Relaxed structures: Nb6Zn7

In Nb6Zn7, one Zn atom in 28 (6-fold site) was replaced by Ga or In. All runs used one cell of 52 atoms, in which the atoms and the lattice relaxed.

Ga substituting for Zn (6-fold site) in Nb6Zn7 (R-3m), 1 in 28, relaxed in r2SCAN:
{"group": "R-3m", "cell": {"a": 10.095, "c": 27.306}, "sites": [["Ga", "3a", 0, 0, 0], ["Nb", "6c", 0, 0, 0.1652], ["Nb", "6c", 0, 0, 0.3509], ["Nb", "6c", 0, 0, 0.4555], ["Nb", "18h", 0.0004, 0.5002, 0.1647], ["Nb", "18h", 0.0008, 0.5004, 0.4556], ["Nb", "18h", 0.0015, 0.5008, 0.6492], ["Zn", "9e", 0, 0.5, 0], ["Zn", "18h", 0.0821, 0.1641, 0.2583], ["Zn", "18h", 0.0849, 0.1698, 0.0765], ["Zn", "36i", 0.0026, 0.2512, 0.5915]]}

Ga substituting for Zn (6-fold site) in Nb6Zn7 (R-3m), 1 in 28, relaxed in PBEsol:
{"group": "R-3m", "cell": {"a": 10.022, "c": 27.138}, "sites": [["Ga", "3a", 0, 0, 0], ["Nb", "6c", 0, 0, 0.1654], ["Nb", "6c", 0, 0, 0.3508], ["Nb", "6c", 0, 0, 0.4555], ["Nb", "18h", 0.0005, 0.5003, 0.1648], ["Nb", "18h", 0.0009, 0.5004, 0.4556], ["Nb", "18h", 0.0014, 0.5007, 0.6493], ["Zn", "9e", 0, 0.5, 0], ["Zn", "18h", 0.0821, 0.1642, 0.2582], ["Zn", "18h", 0.0849, 0.1698, 0.0766], ["Zn", "36i", 0.0026, 0.2512, 0.5914]]}

Ga substituting for Zn (6-fold site) in Nb6Zn7 (R-3m), 1 in 28, relaxed in HSE06:
{"group": "R-3m", "cell": {"a": 10.123, "c": 27.35}, "sites": [["Ga", "3a", 0, 0, 0], ["Nb", "6c", 0, 0, 0.1651], ["Nb", "6c", 0, 0, 0.3508], ["Nb", "6c", 0, 0, 0.4559], ["Nb", "18h", 0.0004, 0.5002, 0.1646], ["Nb", "18h", 0.0008, 0.5004, 0.456], ["Nb", "18h", 0.002, 0.501, 0.6493], ["Zn", "9e", 0, 0.5, 0], ["Zn", "18h", 0.082, 0.164, 0.258], ["Zn", "18h", 0.0849, 0.1699, 0.0767], ["Zn", "36i", 0.0028, 0.2513, 0.5912]]}

In substituting for Zn (6-fold site) in Nb6Zn7 (R-3m), 1 in 28, relaxed in r2SCAN:
{"group": "R-3m", "cell": {"a": 10.122, "c": 27.392}, "sites": [["In", "3a", 0, 0, 0], ["Nb", "6c", 0, 0, 0.1663], ["Nb", "6c", 0, 0, 0.3508], ["Nb", "6c", 0, 0, 0.4557], ["Nb", "18h", 0.0011, 0.5006, 0.1643], ["Nb", "18h", 0.0025, 0.5012, 0.4557], ["Nb", "18h", 0.0036, 0.5018, 0.351], ["Zn", "9e", 0, 0.5, 0], ["Zn", "18h", 0.0821, 0.1643, 0.2583], ["Zn", "18h", 0.0861, 0.1723, 0.079], ["Zn", "36i", 0.0024, 0.2509, 0.5915]]}

In substituting for Zn (6-fold site) in Nb6Zn7 (R-3m), 1 in 28, relaxed in PBEsol:
{"group": "R-3m", "cell": {"a": 10.048, "c": 27.223}, "sites": [["In", "3a", 0, 0, 0], ["Nb", "6c", 0, 0, 0.1665], ["Nb", "6c", 0, 0, 0.3508], ["Nb", "6c", 0, 0, 0.4556], ["Nb", "18h", 0.0013, 0.5007, 0.1644], ["Nb", "18h", 0.0027, 0.5013, 0.4556], ["Nb", "18h", 0.0036, 0.5018, 0.3509], ["Zn", "9e", 0, 0.5, 0], ["Zn", "18h", 0.0822, 0.1643, 0.2583], ["Zn", "18h", 0.086, 0.172, 0.0792], ["Zn", "36i", 0.0024, 0.2509, 0.5915]]}

In substituting for Zn (6-fold site) in Nb6Zn7 (R-3m), 1 in 28, relaxed in HSE06:
{"group": "R-3m", "cell": {"a": 10.149, "c": 27.433}, "sites": [["In", "3a", 0, 0, 0], ["Nb", "6c", 0, 0, 0.1661], ["Nb", "6c", 0, 0, 0.3507], ["Nb", "6c", 0, 0, 0.4561], ["Nb", "18h", 0.001, 0.5005, 0.1642], ["Nb", "18h", 0.0024, 0.5012, 0.4561], ["Nb", "18h", 0.0032, 0.5016, 0.3509], ["Zn", "9e", 0, 0.5, 0], ["Zn", "18h", 0.0821, 0.1641, 0.2581], ["Zn", "18h", 0.086, 0.172, 0.0791], ["Zn", "36i", 0.0026, 0.251, 0.5913]]}
